Relaxed structures: MgNiBi

Films of MgNiBi with (110) faces were cut to different thicknesses. Each has the bulk's composition, and bare surfaces. The in-plane lattice was held at the bulk's, and all atoms relaxed.

The (110) surface of MgNiBi (F-43m), 4.4 Å film, relaxed in PBE (VASP):
6
Lattice="6.2765 0 0 0 4.4381 0 0 0 15.2191" pbc="T T F"
Bi 1.643 0 6.4
Mg 4.623 0 6.621
Ni 3.148 2.219 6.747
Ni 0.01 0 8.472
Mg 1.485 2.219 8.599
Bi 4.781 2.219 8.819

The (110) surface of MgNiBi (F-43m), 6.7 Å film, relaxed in PBE (VASP):
9
Lattice="6.2765 0 0 0 4.4381 0 0 0 17.4381" pbc="T T F"
Bi 1.612 0 6.424
Mg 4.677 0 6.579
Ni 3.054 2.219 6.617
Ni 0.086 0 8.719
Mg 1.578 2.219 8.719
Bi 4.756 2.219 8.719
Ni 3.054 2.219 10.821
Mg 4.677 0 10.859
Bi 1.612 0 11.014

The (110) surface of MgNiBi (F-43m), 8.9 Å film, relaxed in PBE (VASP):
12
Lattice="6.2765 0 0 0 4.4381 0 0 0 19.6572" pbc="T T F"
Bi 1.586 0 6.387
Mg 4.646 0 6.601
Ni 3.055 2.219 6.674
Ni 0.076 0 8.664
Mg 1.585 2.219 8.737
Bi 4.742 2.219 8.722
Bi 1.604 0 10.935
Mg 4.724 0 10.921
Ni 3.214 2.219 10.993
Ni 6.194 0 12.983
Mg 1.508 2.219 13.056
Bi 4.725 2.219 13.27

The (110) surface of MgNiBi (F-43m), 11.1 Å film, relaxed in PBE (VASP):
15
Lattice="6.2765 0 0 0 4.4381 0 0 0 21.8762" pbc="T T F"
Bi 1.592 0 6.412
Mg 4.632 0 6.609
Ni 3.038 2.219 6.653
Ni 0.063 0 8.677
Mg 1.573 2.219 8.732
Bi 4.737 2.219 8.729
Bi 1.604 0 10.938
Mg 4.752 0 10.938
Ni 3.17 2.219 10.938
Mg 1.573 2.219 13.144
Bi 4.737 2.219 13.147
Ni 0.063 0 13.2
Ni 3.038 2.219 15.223
Mg 4.632 0 15.267
Bi 1.592 0 15.464
